Computed properties of Ni2CuGa (I-4m2)

This crystal was derived from Ni2CuAl (I-4m2) by replacing Al by Ga.

We optimised the atoms and lattice with plane-wave r2SCAN in our DFT code, keeping the symmetry. For comparison we relaxed it with PBEsol (our DFT code).

Computing times, on virtual CPUs of a shared AMD EPYC server
Method | k-points | One run
r2SCAN (our DFT code) | 14×14×14 | 73 s on 1 CPU
PBEsol (our DFT code) | 14×14×14 | 52 s on 1 CPU
HSE06 (our DFT code) | 11×11×11 | 50 s on 8 CPUs
RPA@r2SCAN (VASP) | n/a | not given
One run is the wall time to compute the 4-atom cell from scratch, at fixed geometry with those k-points, plus any analysis of its bands, orbitals and charges, which differs between methods. The RPA's time for a cell covers about twenty starts of its program, on the primitive cell and several k-meshes, which count as one run.

The properties listed below are for a state with no moment on Ni. The plasma energy is the unscreened one, from the bands' slopes on the Fermi surface, which was sampled on a fine grid of its own, and not on the k-mesh. It is not the plasmon's energy, which is shifted by transitions between bands. Among metals that have been measured, Drude fits to optical data mostly come within 10% of such values for simple and noble metals. They are up to about 40% lower for transition metals and their compounds, and lower still for strongly correlated ones. The mean over directions is a root mean square. The resistivity is only the part that phonons cause in a perfect, ordered crystal, by the Boltzmann equation with harmonic phonons and no thermal expansion. In tests, half of 74 compounds measured 1.1 to 2 times r2SCAN's value, or 1.2 to 2.1 times PBEsol's, in part from their defects. A quarter measured more, carbides often several times as much, and a few about a third less than was computed. The mean over directions is the inverse of the mean conductivity, and is near a polycrystal's value.

data_Ni2CuGa
_symmetry_space_group_name_H-M 'I-4m2'
_symmetry_Int_Tables_number 119
_cell_length_a 3.591
_cell_length_b 3.591
_cell_length_c 7.052
_cell_angle_alpha 90
_cell_angle_beta 90
_cell_angle_gamma 90
loop_
_atom_site_label
_atom_site_fract_x
_atom_site_fract_y
_atom_site_fract_z
Ga1 0 0.5 0.25
Ni1 0 0 0
Ni2 0.5 0 0.25
Cu1 0 0 0.5

At 0 K, r2SCAN finds no imaginary vibration in a supercell of 500 atoms. The RPA's numerical error is about 5 meV per atom in a crystal with a clear gap and 15 in one without, or at times three times that, so it doesn't resolve smaller differences. Its formation energies count from magnetic elements whose own energies can be 0.1 to 0.2 eV per atom off. In RPA@r2SCAN (VASP), at the r2SCAN geometry, this crystal's formation energy from the elements is −0.211 eV/atom.

Property | Method and value
Formation energy (eV/atom) | r2SCAN gives −0.190, PBEsol gives −0.236
Volume per atom (Å³) | r2SCAN gives 11.37, PBEsol gives 11.28
Resistivity from phonons at 300 K (mean over directions), in μΩ cm | r2SCAN gives 6.74, PBEsol gives 6.70
Drude plasma energy (mean over directions), in eV | r2SCAN gives 5.69, PBEsol gives 5.60

It has no band gap in r2SCAN, and the states at the Fermi level are mainly Ni d. It has none in HSE06 either.